Relaxed structures: NiCuSe2S2

Films of NiCuSe2S2 with (110) faces were cut to different thicknesses. Each has the bulk's composition, and bare surfaces. Indices refer to the conventional cell of the ordered crystal (P2/m). The in-plane lattice was held at the bulk's, and all atoms relaxed.

The (110) surface of NiCuSe2S2 (P2/m), 5.8 Å film, relaxed in PBEsol (VASP):
12
Lattice="5.7518 0.0004 0 -0.0452 6.0121 0 0 0 17.0898" pbc="T T F"
Se 4.997 5.882 6.454
S 3.559 3.064 6.677
Ni 5.61 3.748 7.297
Cu 3.055 0.869 7.383
S 2.099 4.399 7.435
Se 0.653 1.523 7.488
Se 5.008 3.898 9.602
S 3.562 1.022 9.655
Cu 2.606 4.552 9.707
Ni 0.051 1.673 9.792
S 2.102 2.357 10.413
Se 0.619 5.551 10.636

The (110) surface of NiCuSe2S2 (P2/m), 8.7 Å film, relaxed in PBEsol (VASP):
18
Lattice="5.7518 0.0004 0 -0.0452 6.0121 0 0 0 19.986" pbc="T T F"
Se 5.016 5.947 6.423
S 3.546 3.113 6.639
Ni 5.647 3.786 7.185
Cu 3.031 0.901 7.328
S 2.122 4.411 7.488
Se 0.642 1.531 7.572
Se 5.017 3.826 9.44
S 3.538 0.937 9.582
Ni 5.706 1.61 9.993
Cu 2.808 4.616 9.993
S 2.122 2.282 10.404
Se 0.599 5.405 10.546
Se 5.018 1.688 12.414
S 3.494 4.821 12.498
Cu 2.63 2.318 12.657
Ni -0.032 5.446 12.801
S 2.115 0.106 13.347
Se 0.6 3.285 13.563

The (110) surface of NiCuSe2S2 (P2/m), 11.6 Å film, relaxed in PBEsol (VASP):
24
Lattice="5.7518 0.0004 0 -0.0452 6.0121 0 0 0 22.8822" pbc="T T F"
Se 4.993 5.954 6.417
S 3.539 3.132 6.644
Ni 5.645 3.801 7.196
Cu 3.015 0.921 7.327
S 2.11 4.419 7.508
Se 0.639 1.54 7.55
Se 5.013 3.812 9.447
S 3.519 0.932 9.574
Ni 5.735 1.598 9.935
Cu 2.765 4.57 9.975
S 2.146 2.245 10.475
Se 0.578 5.384 10.608
Se 5.038 1.646 12.274
S 3.469 4.786 12.407
Cu 2.85 2.46 12.907
Ni 5.633 5.433 12.947
S 2.141 0.087 13.308
Se 0.602 3.219 13.435
Se 4.976 5.491 15.332
S 3.505 2.612 15.374
Cu 2.646 0.098 15.555
Ni 5.722 3.23 15.686
S 2.076 3.899 16.238
Se 0.623 1.076 16.465
